Relaxed structures: LuTlSe2

In LuTlSe2, every Se atom was replaced by S or Te. Each began in the structure of LuTlSe2, and the atoms and the lattice relaxed within its symmetry.

LuTlSe2 (R-3m), relaxed in PBEsol (VASP):
{"group": "R-3m", "cell": {"a": 4.029, "c": 22.903}, "sites": [["Lu", "3a", 0, 0, 0], ["Se", "6c", 0, 0, 0.2652], ["Tl", "3b", 0, 0, 0.5]]}

LuTlSe2 (R-3m), relaxed in LDA (GPAW):
{"group": "R-3m", "cell": {"a": 3.971, "c": 22.566}, "sites": [["Lu", "3a", 0, 0, 0], ["Se", "6c", 0, 0, 0.2646], ["Tl", "3b", 0, 0, 0.5]]}

LuTlSe2 (R-3m), relaxed in optB88-vdW (CP2K):
{"group": "R-3m", "cell": {"a": 4.096, "c": 23.454}, "sites": [["Lu", "3a", 0, 0, 0], ["Se", "6c", 0, 0, 0.2667], ["Tl", "3b", 0, 0, 0.5]]}

LuTlS2 (R-3m), relaxed in PBEsol (VASP):
{"group": "R-3m", "cell": {"a": 3.875, "c": 22.179}, "sites": [["Lu", "3a", 0, 0, 0], ["S", "6c", 0, 0, 0.2673], ["Tl", "3b", 0, 0, 0.5]]}

LuTlS2 (R-3m), relaxed in LDA (GPAW):
{"group": "R-3m", "cell": {"a": 3.822, "c": 21.886}, "sites": [["Lu", "3a", 0, 0, 0], ["S", "6c", 0, 0, 0.2667], ["Tl", "3b", 0, 0, 0.5]]}

LuTlS2 (R-3m), relaxed in optB88-vdW (CP2K):
{"group": "R-3m", "cell": {"a": 3.921, "c": 22.745}, "sites": [["Lu", "3a", 0, 0, 0], ["S", "6c", 0, 0, 0.269], ["Tl", "3b", 0, 0, 0.5]]}

LuTlTe2 (R-3m), relaxed in PBEsol (VASP):
{"group": "R-3m", "cell": {"a": 4.297, "c": 24.034}, "sites": [["Lu", "3a", 0, 0, 0], ["Te", "6c", 0, 0, 0.2621], ["Tl", "3b", 0, 0, 0.5]]}

LuTlTe2 (R-3m), relaxed in LDA (GPAW):
{"group": "R-3m", "cell": {"a": 4.234, "c": 23.603}, "sites": [["Lu", "3a", 0, 0, 0], ["Te", "6c", 0, 0, 0.2613], ["Tl", "3b", 0, 0, 0.5]]}

LuTlTe2 (R-3m), relaxed in optB88-vdW (CP2K):
{"group": "R-3m", "cell": {"a": 4.392, "c": 24.636}, "sites": [["Lu", "3a", 0, 0, 0], ["Te", "6c", 0, 0, 0.2641], ["Tl", "3b", 0, 0, 0.5]]}

LuTlS2 (R-3m), held on the lattice of LuTlSe2, relaxed in PBEsol (VASP):
{"group": "R-3m", "cell": {"a": 4.029, "c": 22.903}, "sites": [["Lu", "3a", 0, 0, 0], ["S", "6c", 0, 0, 0.2704], ["Tl", "3b", 0, 0, 0.5]]}

LuTlS2 (R-3m), held on the lattice of LuTlSe2, relaxed in LDA (GPAW):
{"group": "R-3m", "cell": {"a": 3.971, "c": 22.566}, "sites": [["Lu", "3a", 0, 0, 0], ["S", "6c", 0, 0, 0.2696], ["Tl", "3b", 0, 0, 0.5]]}

LuTlS2 (R-3m), held on the lattice of LuTlSe2, relaxed in optB88-vdW (CP2K):
{"group": "R-3m", "cell": {"a": 4.096, "c": 23.454}, "sites": [["Lu", "3a", 0, 0, 0], ["S", "6c", 0, 0, 0.2721], ["Tl", "3b", 0, 0, 0.5]]}
